Computed properties of HfTiAsSb (P3m1)

HfTiAsSb was derived from HfTiAsP (P63mc) by replacing P by Sb, then rearranging the Sb and As atoms into a pattern of space group P3m1.

Method
We optimised the atoms and lattice with plane-wave r2SCAN in our DFT code, keeping the symmetry. We then ran the hybrid HSE06 (our DFT code) on the result. For comparison we relaxed it with PBEsol (our DFT code) and the machine-learned potential PET-OMAD-S.

Computing times, on virtual CPUs of a shared AMD EPYC server
Method | k-points | One run
r2SCAN (our DFT code) | 9×9×1 | 2 min on 1 CPU
r2SCAN (VASP) | 9×9×1 | not given
PBEsol (our DFT code) | 9×9×1 | 59 s on 1 CPU
r2SCAN-L (VASP) | 9×9×1 | not given
r2SCAN+rVV10 (VASP) | 9×9×1 | not given
HSE06 (our DFT code) | 9×9×1 | 95 s on 8 CPUs
HSE12 (our DFT code) | 9×9×1 | 1.8 min on 8 CPUs
PET-OMAD-S | n/a | under 1 s on 1 CPU
One run is the wall time to compute the 16-atom cell from scratch, at fixed geometry with those k-points, plus any analysis of its bands, orbitals and charges, which differs between methods.

HSE06 tends to make a metal's bands too wide and its moments too large, so a GGA is often nearer to measurement. The density of states is a broadened average over interpolated bands, and can be 20% or more from the value at the Fermi level itself.

Structure
The crystal is trigonal (P3m1). Its primitive cell in extended XYZ format, in Å:
16
Lattice="3.8429 0 0 -1.9215 3.3281 0 0 0 25.7232" pbc="T T T"
Sb 0 0 5.052
Sb 0 2.219 21.082
Sb 1.921 1.109 1.76
Sb 1.921 1.109 14.679
As 0 0 17.721
As 0 0 11.321
As 0 0 24.12
As 0 2.219 8.446
Ti 0 2.219 3.475
Ti 0 2.219 16.44
Ti 1.921 1.109 10.027
Ti 1.921 1.109 22.849
Hf 0 2.219 25.57
Hf 0 2.219 12.775
Hf 1.921 1.109 6.858
Hf 1.921 1.109 19.179

Properties
Formation energy (eV/atom): r2SCAN gives −0.848, PBEsol gives −0.782, PET-OMAD-S gives −0.785
Volume per atom (Å³): r2SCAN gives 20.56, PBEsol gives 19.96, PET-OMAD-S gives 19.95
Bulk modulus (GPa): PET-OMAD-S gives 112
Density of states within 0.4 eV of E_F (states/eV per atom): r2SCAN gives 0.48, HSE06 gives 0.35, PBEsol gives 0.47

It has no band gap in r2SCAN, and the states at the Fermi level are mainly Ti d and Hf d. It has none in HSE06 or HSE12 either.

Stability
At 0 K, PET-OMAD-S finds no imaginary vibration in a supercell of 64 atoms.